Relaxed structures: ZnO

Films of ZnO with (001) faces were cut to different thicknesses. Each has the bulk's composition, and bare surfaces. The in-plane lattice was held at the bulk's, and all atoms relaxed.

The (001) surface of ZnO (Fm-3m), 12.8 Å film, relaxed in PBEsol (Quantum ESPRESSO):
12
Lattice="3.0175 0 0 0 3.0175 0 0 0 23.6852" pbc="T T F"
O 0 0 6.484
Zn 1.509 1.509 6.537
Zn 0 0 8.624
O 1.509 1.509 8.644
O 0 0 10.77
Zn 1.509 1.509 10.777
Zn 0 0 12.908
O 1.509 1.509 12.915
O 0 0 15.042
Zn 1.509 1.509 15.061
Zn 0 0 17.148
O 1.509 1.509 17.202
